Computed properties of Al2AsSb (P4/nmm)

This crystal was built from In2AsSb (Pmmn; itself made from InSb by substitution) by replacing In by Al.

How was it computed?
We optimised the atoms and lattice with plane-wave r2SCAN in VASP, keeping the symmetry. For comparison we relaxed it with PBEsol (VASP) and the machine-learned potential PET-OMat-S.

Computing times, on virtual CPUs of a shared AMD EPYC server
Method | k-points | One run
r2SCAN (VASP) | 7×7×6 | not given
r2SCAN (GPAW) | 7×7×6 | 5.4 min on 4 CPUs
PBEsol (VASP) | 7×7×6 | not given
SCAN (GPAW) | 7×7×6 | 8.8 min on 2 CPUs
rMS-RPBEl (VASP) | 7×7×6 | not given
HSE06 (VASP) | 6×6×6 | not given
PET-OMat-S | n/a | under 1 s on 1 CPU
One run is the wall time to compute the 8-atom cell from scratch, at fixed geometry with those k-points, plus any analysis of its bands, orbitals and charges, which differs between methods. HSE06 (VASP) takes its exact exchange from every second k-point along each axis.

A machine-learned potential finds that this structure, once disturbed, distorts and gains at least 121 meV per atom. The density of states is a broadened average over interpolated bands, and can be 20% or more from the value at the Fermi level itself.

Where are the atoms?
The crystal is tetragonal (P4/nmm). Its primitive cell in JSON:
{"lattice_angstrom": [[5.3616, 0.0, 0.0], [0.0, 5.3616, 0.0], [0.0, 0.0, 5.9686]], "species": ["As", "As", "Al", "Al", "Al", "Al", "Sb", "Sb"], "fractional": [[0.5, 0.0, 0.4272], [0.0, 0.5, 0.5728], [0.0, 0.0, 0.0], [0.5, 0.5, 0.5], [0.0, 0.0, 0.5], [0.5, 0.5, 0.0], [0.0, 0.5, 0.1257], [0.5, 0.0, 0.8743]]}

What does the calculation predict?
Method | Formation energy (eV/atom) | Volume per atom (Å³) | Density of states at E_F (states/eV per atom) | Highest phonon at Γ (cm⁻¹)
r2SCAN | 0.068 | 21.45 | 0.35 | n/a
PBEsol | 0.020 | 20.41 | 0.37 | 271
PET-OMat-S | 0.051 | 21.37 | n/a | 236

It has no band gap in r2SCAN. It has none in HSE06 either. With 9×9×8 k-points in place of 7×7×6, r2SCAN gives a density of states at E_F of 0.39 states/eV per atom.

What is known of its stability?
At 0 K, PBEsol finds it unstable against strain, though local-orbital AM05 in the program SIESTA finds no imaginary vibration at the zone centre. In r2SCAN it is unstable against its elements.